Relaxed structures: PbGe

In PbGe, every Pb atom was replaced by Hf or Pt. Each began in the structure of PbGe, and the atoms and the lattice relaxed within its symmetry.

HfGe (F-43m), unstable to distortion according to a learned potential, relaxed in PBE (Quantum ESPRESSO) (doubtful):
{"group": "F-43m", "cell": {"a": 6.11}, "sites": [["Ge", "4b", 0, 0, 0.5], ["Hf", "4d", 0.25, 0.25, 0.75]]}

HfGe (F-43m), held on the lattice of PbGe, relaxed in PBE (Quantum ESPRESSO):
{"group": "F-43m", "cell": {"a": 6.451}, "sites": [["Ge", "4b", 0, 0, 0.5], ["Hf", "4d", 0.25, 0.25, 0.75]]}
